Tetragonal Y3CuZnAg from first principles

Y3CuZnAg was modelled from Y3CuZn2 (P4/mmm) by replacing 50% of the Zn by Ag in an ordered pattern.

Method
The DFT code relaxed the cell in r2SCAN, with the DFT code's soft PAW datasets, plane waves to 500 eV, Gaussian smearing of 0.1 eV. A copy was also relaxed with the hybrid HSE06 and PBEsol.

Computing times, on virtual CPUs of a shared AMD EPYC server
Method | k-points | One run
r2SCAN | 6×6×6 | 1.8 min on 1 CPU
PBEsol | 6×6×6 | 69 s on 1 CPU
r2SCAN+D3(BJ) | 6×6×6 | 87 s on 1 CPU
HSEsol | 6×6×6 | 2.3 min on 12 CPUs
HSE06 | 6×6×6 | 2.4 min on 12 CPUs
One run is the wall time to compute the 12-atom cell from scratch, at fixed geometry with those k-points, plus any analysis of its bands, orbitals and charges, which differs between methods.

r2SCAN: This metal's shear constants change too much with the k-mesh or smearing to give. HSE06 tends to make a metal's bands too wide and its moments too large, so a GGA is often nearer to measurement. The density of states is a broadened average over interpolated bands, and can be 20% or more from the value at the Fermi level itself.

Structure
data_Y3CuZnAg
_symmetry_space_group_name_H-M 'I4/mmm'
_symmetry_Int_Tables_number 139
_cell_length_a 5.019
_cell_length_b 5.019
_cell_length_c 21.376
_cell_angle_alpha 90
_cell_angle_beta 90
_cell_angle_gamma 90
loop_
_atom_site_label
_atom_site_fract_x
_atom_site_fract_y
_atom_site_fract_z
Cu1 0 0 0.5
Cu2 0 0 0
Ag1 0 0 0.3344
Zn1 0 0 0.1645
Y1 0 0.5 0.25
Y2 0 0.5 0.0789

Properties
Formation energy (eV/atom): r2SCAN gives −0.319, HSE06 gives −0.324, PBEsol gives −0.300
Volume per atom (Å³): r2SCAN gives 22.44, HSE06 gives 22.94, PBEsol gives 21.66
Bulk modulus (GPa): r2SCAN gives 70, HSE06 gives 65, PBEsol gives 74
Density of states within 0.4 eV of E_F (states/eV per atom): r2SCAN gives 0.71, HSE06 gives 0.60, PBEsol gives 0.86
Shear modulus (GPa): PBEsol gives 33
Debye temperature from elasticity (K): PBEsol gives 271

It has no band gap in r2SCAN. It has none in HSEsol or HSE06 either.

Stability
At 0 K, PBEsol finds no imaginary vibration at the zone centre.